Trigonal Cr2NBr from first principles

Cr2NBr was derived from Co2NCl (P3m1; itself made from ZnO by substitution) by replacing Cl by Br, then replacing Co by Ni, then replacing Ni by Cr.

The geometry is from PBE (VASP, 520 eV cutoff) under symmetry constraints.

Computing times, on virtual CPUs of a shared server
Method | k-points | One run
PBE (VASP) | 12×12×6 | 10 min on 1 CPU
One run is the wall time to compute the 4-atom cell from scratch, at fixed geometry with those k-points, plus any analysis of its bands, orbitals and charges, which differs between methods.

A machine-learned potential finds that this structure, once disturbed, distorts and gains at least 20 meV per atom.

The crystal is trigonal (P3m1). Its primitive cell in fractional coordinates:
a, b, c = 3.259, 3.259, 6.297 Å; α, β, γ = 90°, 90°, 120°
N 0.6667 0.3333 0.4071
Br 0 0 0.8324
Cr 0 0 0.4098
Cr 0.6667 0.3333 0.1113

Method
PBE

Bulk Cr2NBr was computed with parallel spins. At its relaxed geometry under PBE, one antiparallel start ends within 15 meV per magnetic atom, so the true order is left open. The machine-learned potential MACE-MPA-0 has no result, as it relaxes the parent to another structure.